Relaxed structures: Sr3V2O8

In Sr3V2O8, one Sr atom in 12 (6-fold site) was replaced by Ca, Sc or Rb. All runs used one cell of 52 atoms, in which the atoms and the lattice relaxed.

Ca substituting for Sr (6-fold site) in Sr3V2O8 (R-3m), 1 in 12, relaxed in r2SCAN:
{"group": "R-3m", "cell": {"a": 11.216, "c": 20.009}, "sites": [["Ca", "3a", 0, 0, 0], ["O", "6c", 0, 0, 0.3201], ["O", "18h", 0.0147, 0.5074, 0.3215], ["O", "18h", 0.0824, 0.1648, 0.9051], ["O", "18h", 0.0827, 0.1655, 0.4344], ["O", "36i", 0.0013, 0.2511, 0.7697], ["Sr", "6c", 0, 0, 0.199], ["Sr", "9e", 0, 0.5, 0], ["Sr", "18h", 0.0026, 0.5013, 0.2022], ["V", "6c", 0, 0, 0.4047], ["V", "18h", 0.0019, 0.5009, 0.4055]]}

Ca substituting for Sr (6-fold site) in Sr3V2O8 (R-3m), 1 in 12, relaxed in PBEsol:
{"group": "R-3m", "cell": {"a": 11.149, "c": 19.887}, "sites": [["Ca", "3a", 0, 0, 0], ["O", "6c", 0, 0, 0.3196], ["O", "18h", 0.0155, 0.5077, 0.3211], ["O", "18h", 0.0819, 0.1639, 0.9049], ["O", "18h", 0.0832, 0.1665, 0.4346], ["O", "36i", 0.0002, 0.2505, 0.7701], ["Sr", "6c", 0, 0, 0.1988], ["Sr", "9e", 0, 0.5, 0], ["Sr", "18h", 0.0028, 0.5014, 0.2022], ["V", "6c", 0, 0, 0.4047], ["V", "18h", 0.0021, 0.5011, 0.4056]]}

Sc substituting for Sr (6-fold site) in Sr3V2O8 (R-3m), 1 in 12, spin-polarized, relaxed in r2SCAN:
{"group": "R-3m", "cell": {"a": 11.252, "c": 19.739}, "sites": [["O", "6c", 0, 0, 0.3165], ["O", "18h", 0.0388, 0.5194, 0.3204], ["O", "18h", 0.0796, 0.1592, 0.9205], ["O", "18h", 0.0822, 0.1643, 0.4338], ["O", "36i", 0.0029, 0.2531, 0.772], ["Sc", "3a", 0, 0, 0], ["Sr", "6c", 0, 0, 0.1944], ["Sr", "9e", 0, 0.5, 0], ["Sr", "18h", 0.0085, 0.5043, 0.2021], ["V", "6c", 0, 0, 0.4023], ["V", "18h", 0.005, 0.5025, 0.4035]]}

Sc substituting for Sr (6-fold site) in Sr3V2O8 (R-3m), 1 in 12, spin-polarized, relaxed in PBEsol:
{"group": "R-3m", "cell": {"a": 11.186, "c": 19.618}, "sites": [["O", "6c", 0, 0, 0.3156], ["O", "18h", 0.04, 0.52, 0.3202], ["O", "18h", 0.0793, 0.1587, 0.9203], ["O", "18h", 0.0826, 0.1653, 0.434], ["O", "36i", 0.0017, 0.2526, 0.7724], ["Sc", "3a", 0, 0, 0], ["Sr", "6c", 0, 0, 0.194], ["Sr", "9e", 0, 0.5, 0], ["Sr", "18h", 0.0095, 0.5047, 0.2022], ["V", "6c", 0, 0, 0.402], ["V", "18h", 0.0054, 0.5027, 0.4038]]}

Rb substituting for Sr (6-fold site) in Sr3V2O8 (R-3m), 1 in 12, spin-polarized, relaxed in r2SCAN:
{"group": "R-3m", "cell": {"a": 11.259, "c": 20.219}, "sites": [["O", "6c", 0, 0, 0.3231], ["O", "18h", 0.0009, 0.5005, 0.3232], ["O", "18h", 0.0829, 0.1657, 0.4351], ["O", "18h", 0.0876, 0.1753, 0.8922], ["O", "36i", 0.0009, 0.2487, 0.2323], ["Rb", "3a", 0, 0, 0], ["Sr", "6c", 0, 0, 0.2031], ["Sr", "9e", 0, 0.5, 0], ["Sr", "18h", 0.002, 0.501, 0.7976], ["V", "6c", 0, 0, 0.4069], ["V", "18h", 0.0022, 0.5011, 0.4073]]}

Rb substituting for Sr (6-fold site) in Sr3V2O8 (R-3m), 1 in 12, spin-polarized, relaxed in PBEsol:
{"group": "R-3m", "cell": {"a": 11.19, "c": 20.091}, "sites": [["O", "6c", 0, 0, 0.3226], ["O", "18h", 0.001, 0.5005, 0.3227], ["O", "18h", 0.0834, 0.1668, 0.4353], ["O", "18h", 0.0871, 0.1743, 0.892], ["O", "36i", 0.002, 0.2494, 0.2321], ["Rb", "3a", 0, 0, 0], ["Sr", "6c", 0, 0, 0.203], ["Sr", "9e", 0, 0.5, 0], ["Sr", "18h", 0.0023, 0.5012, 0.7976], ["V", "6c", 0, 0, 0.4069], ["V", "18h", 0.0022, 0.5011, 0.4073]]}
